Relaxed structures: Hf4ZrCN4

Biaxial strain was applied to Hf4ZrCN4 in the (0001) plane. Positive strain is tensile. The atoms and the rest of the lattice relaxed, so that the only stress is the imposed one.

Hf4ZrCN4 (R3m), relaxed in PBE (VASP):
{"group": "R3m", "cell": {"a": 3.234, "c": 39.561}, "sites": [["C", "3a", 0, 0, 0.0996], ["Hf", "3a", 0, 0, 0.4001], ["Hf", "3a", 0, 0, 0.6001], ["Hf", "3a", 0, 0, 0.7995], ["Hf", "3a", 0, 0, 0.9996], ["N", "3a", 0, 0, 0.3001], ["N", "3a", 0, 0, 0.4999], ["N", "3a", 0, 0, 0.6986], ["N", "3a", 0, 0, 0.9017], ["Zr", "3a", 0, 0, 0.2006]]}

Hf4ZrCN4 (R3m), -2% biaxial strain in the (0001) plane, relaxed in PBE (VASP):
{"group": "R3m", "cell": {"a": 3.169, "c": 40.21}, "sites": [["C", "3a", 0, 0, 0.9004], ["Hf", "3a", 0, 0, 0.0003], ["Hf", "3a", 0, 0, 0.2006], ["Hf", "3a", 0, 0, 0.3997], ["Hf", "3a", 0, 0, 0.5998], ["N", "3a", 0, 0, 0.0982], ["N", "3a", 0, 0, 0.3011], ["N", "3a", 0, 0, 0.5004], ["N", "3a", 0, 0, 0.6998], ["Zr", "3a", 0, 0, 0.7995]]}

Hf4ZrCN4 (R3m), -1% biaxial strain in the (0001) plane, relaxed in PBE (VASP):
{"group": "R3m", "cell": {"a": 3.202, "c": 39.884}, "sites": [["C", "3a", 0, 0, 0.0996], ["Hf", "3a", 0, 0, 0.4001], ["Hf", "3a", 0, 0, 0.6002], ["Hf", "3a", 0, 0, 0.7995], ["Hf", "3a", 0, 0, 0.9997], ["N", "3a", 0, 0, 0.3002], ["N", "3a", 0, 0, 0.4997], ["N", "3a", 0, 0, 0.6988], ["N", "3a", 0, 0, 0.9017], ["Zr", "3a", 0, 0, 0.2005]]}

Hf4ZrCN4 (R3m), +1% biaxial strain in the (0001) plane, relaxed in PBE (VASP):
{"group": "R3m", "cell": {"a": 3.266, "c": 39.263}, "sites": [["C", "3a", 0, 0, 0.9004], ["Hf", "3a", 0, 0, 0.0004], ["Hf", "3a", 0, 0, 0.2004], ["Hf", "3a", 0, 0, 0.3999], ["Hf", "3a", 0, 0, 0.5999], ["N", "3a", 0, 0, 0.0983], ["N", "3a", 0, 0, 0.3015], ["N", "3a", 0, 0, 0.5], ["N", "3a", 0, 0, 0.6999], ["Zr", "3a", 0, 0, 0.7993]]}

Hf4ZrCN4 (R3m), +2% biaxial strain in the (0001) plane, relaxed in PBE (VASP):
{"group": "R3m", "cell": {"a": 3.299, "c": 38.987}, "sites": [["C", "3a", 0, 0, 0.9003], ["Hf", "3a", 0, 0, 0.0005], ["Hf", "3a", 0, 0, 0.2004], ["Hf", "3a", 0, 0, 0.4], ["Hf", "3a", 0, 0, 0.6], ["N", "3a", 0, 0, 0.0983], ["N", "3a", 0, 0, 0.3016], ["N", "3a", 0, 0, 0.4999], ["N", "3a", 0, 0, 0.6999], ["Zr", "3a", 0, 0, 0.7992]]}

Hf4ZrCN4 (R3m), +2% biaxial strain in the (0001) plane, other dimensions held, relaxed in PBE (VASP):
{"group": "R3m", "cell": {"a": 3.299, "c": 39.561}, "sites": [["C", "3a", 0, 0, 0.9004], ["Hf", "3a", 0, 0, 0.0004], ["Hf", "3a", 0, 0, 0.2005], ["Hf", "3a", 0, 0, 0.4], ["Hf", "3a", 0, 0, 0.5999], ["N", "3a", 0, 0, 0.0982], ["N", "3a", 0, 0, 0.3016], ["N", "3a", 0, 0, 0.5], ["N", "3a", 0, 0, 0.6998], ["Zr", "3a", 0, 0, 0.7993]]}
